Relaxed structures: Hf3TiC4

In Hf3TiC4, one Ti atom in 4 was replaced by Mo, Ta or W. All runs used one cell of 32 atoms, in which the atoms and the lattice relaxed.

Mo substituting for Ti in Hf3TiC4 (Pmmm), 1 in 4, relaxed in PBEsol (Quantum ESPRESSO):
{"group": "Fmmm", "cell": {"a": 9.084, "b": 12.833, "c": 12.835}, "sites": [["C", "8d", 0.25, 0, 0.25], ["C", "8e", 0.25, 0.25, 0], ["C", "8f", 0.25, 0.25, 0.25], ["C", "8g", 0.2479, 0, 0], ["C", "16m", 0, 0.12, 0.1243], ["C", "16m", 0, 0.1204, 0.375], ["Hf", "8c", 0, 0.25, 0.25], ["Hf", "8h", 0, 0.2494, 0.5], ["Hf", "32p", 0.2499, 0.1233, 0.3749], ["Mo", "4a", 0, 0, 0], ["Ti", "4b", 0, 0, 0.5], ["Ti", "8i", 0, 0, 0.2507]]}

Ta substituting for Ti in Hf3TiC4 (Pmmm), 1 in 4, relaxed in PBEsol (Quantum ESPRESSO):
{"group": "Fmmm", "cell": {"a": 9.103, "b": 12.86, "c": 12.86}, "sites": [["C", "8d", 0.25, 0, 0.25], ["C", "8e", 0.25, 0.25, 0], ["C", "8f", 0.25, 0.25, 0.25], ["C", "8g", 0.249, 0, 0], ["C", "16m", 0, 0.125, 0.3797], ["C", "16m", 0, 0.125, 0.1209], ["Hf", "8c", 0, 0.25, 0.25], ["Hf", "8i", 0, 0, 0.251], ["Hf", "32p", 0.2495, 0.1253, 0.3765], ["Ta", "4a", 0, 0, 0], ["Ti", "4b", 0, 0, 0.5], ["Ti", "8h", 0, 0.2491, 0.5]]}

W substituting for Ti in Hf3TiC4 (Pmmm), 1 in 4, relaxed in PBEsol (Quantum ESPRESSO):
{"group": "Fmmm", "cell": {"a": 9.085, "b": 12.831, "c": 12.834}, "sites": [["C", "8d", 0.25, 0, 0.25], ["C", "8e", 0.25, 0.25, 0], ["C", "8f", 0.25, 0.25, 0.25], ["C", "8g", 0.2461, 0, 0], ["C", "16m", 0, 0.1237, 0.1196], ["C", "16m", 0, 0.125, 0.3797], ["Hf", "8c", 0, 0.25, 0.25], ["Hf", "8i", 0, 0, 0.2509], ["Hf", "32p", 0.2498, 0.1253, 0.3766], ["Ti", "4b", 0, 0, 0.5], ["Ti", "8h", 0, 0.2489, 0.5], ["W", "4a", 0, 0, 0]]}
